Relaxed structures: OsHBr6

In OsHBr6 at 2 GPa, every Br atom was replaced by Cl or I. Each began in the structure of OsHBr6, and the atoms and the lattice relaxed at 2 GPa within its symmetry.

OsHBr6 (C2/m), at 2 GPa, spin-polarized, relaxed in optB88-vdW (SIESTA):
{"group": "C2/m", "cell": {"a": 6.235, "b": 10.653, "c": 6.223, "beta": 111.8}, "sites": [["Br", "4i", 0.2409, 0, 0.7495], ["Br", "8j", 0.2496, 0.3351, 0.7556], ["H", "2c", 0, 0, 0.5], ["Os", "2a", 0, 0, 0]]}

OsHCl6 (C2/m), at 2 GPa, spin-polarized, relaxed in r2SCAN+D3(BJ) (our DFT code):
{"group": "C2/m", "cell": {"a": 5.96, "b": 10.126, "c": 5.909, "beta": 113.04}, "sites": [["Cl", "4i", 0.224, 0, 0.7483], ["Cl", "8j", 0.2482, 0.1586, 0.2416], ["H", "2c", 0, 0, 0.5], ["Os", "2a", 0, 0, 0]]}

OsHCl6 (C2/m), at 2 GPa, spin-polarized, relaxed in rVV10 (our DFT code):
{"group": "C2/m", "cell": {"a": 5.94, "b": 10.097, "c": 5.957, "beta": 113.32}, "sites": [["Cl", "4i", 0.2286, 0, 0.7483], ["Cl", "8j", 0.2473, 0.3384, 0.7563], ["H", "2c", 0, 0, 0.5], ["Os", "2a", 0, 0, 0]]}

OsHI6 (C2/m), at 2 GPa, relaxed in r2SCAN+D3(BJ) (our DFT code):
{"group": "C2/m", "cell": {"a": 6.66, "b": 11.363, "c": 6.498, "beta": 109.41}, "sites": [["H", "2c", 0, 0, 0.5], ["I", "4i", 0.2445, 0, 0.7476], ["I", "8j", 0.2448, 0.166, 0.2419], ["Os", "2a", 0, 0, 0]]}

OsHI6 (C2/m), at 2 GPa, relaxed in rVV10 (our DFT code):
{"group": "C2/m", "cell": {"a": 6.673, "b": 11.479, "c": 6.602, "beta": 110.32}, "sites": [["H", "2c", 0, 0, 0.5], ["I", "4i", 0.2491, 0, 0.7509], ["I", "8j", 0.2487, 0.1675, 0.2468], ["Os", "2a", 0, 0, 0]]}

OsHI6 (C2/m), at 2 GPa, relaxed in optB88-vdW (SIESTA):
{"group": "C2/m", "cell": {"a": 6.689, "b": 11.454, "c": 6.604, "beta": 109.84}, "sites": [["H", "2c", 0, 0, 0.5], ["I", "4i", 0.2493, 0, 0.749], ["I", "8j", 0.2481, 0.1681, 0.2453], ["Os", "2a", 0, 0, 0]]}
